Hg3Zn2Te5 (Cm)

Hg3Zn2Te5 was built from Hg3Zn2Se5 (Cm; itself made from HgSe by substitution) by replacing Se by Te.

How was it computed?
VASP relaxed the cell in HSE06, with PBE PAW potentials (Zn, Te_GW, Hg), a 450 eV cutoff, Gaussian smearing of 0.02 eV, 25% exact exchange screened at 0.2 1/Å, and energies, forces and stresses corrected to twice the k-points along each axis by r2SCAN's change. A copy was also relaxed with r2SCAN (VASP) and the machine-learned potential PET-OMat-S.

Computing times, on virtual CPUs of a shared Intel Xeon server
Method | k-points | One run
HSE06 (VASP) | 3×3×3 | 12 min on 16 CPUs
r2SCAN (VASP) | 6×6×6 | 4.7 min on 16 CPUs
M06-HF (VASP) | 4×4×4 | 1.8 h on 16 CPUs
PET-OMat-S | n/a | under 1 s on 1 CPU
One run is the wall time to compute the 10-atom cell from scratch, at fixed geometry with those k-points, plus any analysis of its bands, orbitals and charges, which differs between methods. Semilocal runs correct the energies, forces and stresses of HSE06 (VASP) for a coarse k-mesh, and a single run's time leaves them out.

Spin-orbit coupling is left out of the properties listed below, though the crystal holds Hg and Te. The HSE06 k-mesh is coarse, which can put its gap about 0.1 eV off.

Where are the atoms?
The crystal is monoclinic (Cm). Its primitive cell in extended XYZ format, in Å:
10
Lattice="0 -4.5165 0 7.4902 2.2582 -0.0059 2.0676 2.2582 9.6482" pbc="T T T"
Zn 7.492 2.258 0.071
Zn 6.823 0 3.777
Te 0.601 -2.258 1.428
Te 4.182 0 3.432
Te 7.442 2.258 5.107
Te 3.368 2.258 7.4
Te 6.958 0 9.165
Hg 3.396 -2.258 1.926
Hg 2.689 0 5.845
Hg 6.194 2.258 7.647

What does the calculation predict?
Property | HSE06 | r2SCAN | PET-OMat-S
Band gap (eV) | 0.68 | 0.25 | n/a
Formation energy (eV/atom) | −0.403 | −0.334 | −0.276
Volume per atom (Å³) | 32.64 | 32.53 | 33.76
Bulk modulus (GPa) | n/a | n/a | 36

In HSE06 the valence edge is mainly Te p; the conduction edge is mainly Te s and Hg s. M06-HF typically makes a semiconductor's gap 4.5 eV too wide. The hybrid M06-HF in the program VASP disagrees on the band gap, giving 5.47 eV. LDA in the program GPAW disagrees on the band gap, giving 0.00 eV.

What is known of its stability?
At 0 K, PET-OMat-S finds no imaginary vibration in a supercell of 40 atoms.